Relaxed structures: ScVB2

Films of ScVB2 with (100) faces were cut to different thicknesses. Each has the bulk's composition, and bare surfaces. Indices refer to the conventional cell of the ordered crystal (Pmn21). The in-plane lattice was held at the bulk's, and all atoms relaxed.

The (100) surface of ScVB2 (Pmn21), 4.6 Å film, relaxed in PBEsol (GPAW):
12
Lattice="6.2314 0 0 0 4.5044 0 0 0 16.0531" pbc="T T F"
Sc 2.536 2.656 6.26
B 1.585 0.311 6.604
B 5.076 1.918 6.608
V 5.835 4.165 6.648
Sc 3.55 0.567 8.027
V 0.419 1.642 8.027
B 4.642 2.831 8.027
B 1.303 3.889 8.027
B 1.585 0.311 9.449
B 5.076 1.918 9.445
V 5.835 4.165 9.405
Sc 2.536 2.656 9.793

The (100) surface of ScVB2 (Pmn21), 6.1 Å film, relaxed in PBEsol (GPAW):
16
Lattice="6.2314 0 0 0 4.5044 0 0 0 17.5796" pbc="T T F"
Sc 2.503 2.68 6.247
B 1.569 0.35 6.62
B 5.105 1.93 6.552
V 5.842 4.117 6.639
Sc 3.573 0.538 7.946
B 4.636 2.736 8.024
V 0.4 1.682 8.068
B 1.262 3.984 8.053
B 4.97 1.731 9.527
V 5.832 3.934 9.511
B 1.595 0.484 9.556
Sc 2.658 2.791 9.633
V 0.389 1.865 10.941
B 4.663 2.602 10.96
B 1.127 4.182 11.028
Sc 3.729 0.428 11.332

The (100) surface of ScVB2 (Pmn21), 7.6 Å film, relaxed in PBEsol (GPAW):
20
Lattice="6.2314 0 0 0 4.5044 0 0 0 19.1062" pbc="T T F"
Sc 2.477 2.68 6.232
B 1.581 0.346 6.623
B 5.116 1.959 6.563
V 5.851 4.142 6.649
Sc 3.595 0.539 7.911
V 0.388 1.653 8.046
B 4.653 2.762 8.038
B 1.263 3.96 8.05
B 1.604 0.399 9.553
B 4.985 1.837 9.553
Sc 2.646 2.74 9.553
V 5.822 3.985 9.553
V 0.388 1.653 11.06
B 4.653 2.762 11.068
B 1.263 3.96 11.056
Sc 3.595 0.539 11.195
B 1.581 0.346 12.483
B 5.116 1.959 12.543
V 5.851 4.142 12.458
Sc 2.477 2.68 12.874

The (100) surface of ScVB2 (Pmn21), 9.2 Å film, relaxed in PBEsol (GPAW):
24
Lattice="6.2314 0 0 0 4.5044 0 0 0 20.6327" pbc="T T F"
Sc 2.456 2.684 6.225
B 1.567 0.349 6.623
B 5.119 1.953 6.559
V 5.838 4.141 6.662
Sc 3.588 0.542 7.909
B 4.653 2.762 8.039
V 0.377 1.665 8.065
B 1.249 3.979 8.059
B 4.972 1.82 9.548
Sc 2.634 2.749 9.532
V 5.834 3.959 9.534
B 1.602 0.423 9.56
Sc 3.598 0.497 11.101
V 0.397 1.707 11.099
B 4.629 2.675 11.073
B 1.259 4.072 11.085
B 1.578 0.51 12.594
B 4.982 1.726 12.574
V 5.854 3.917 12.568
Sc 2.644 2.794 12.724
V 0.393 1.889 13.97
B 4.664 2.602 14.01
B 1.112 4.206 14.074
Sc 3.775 0.432 14.408
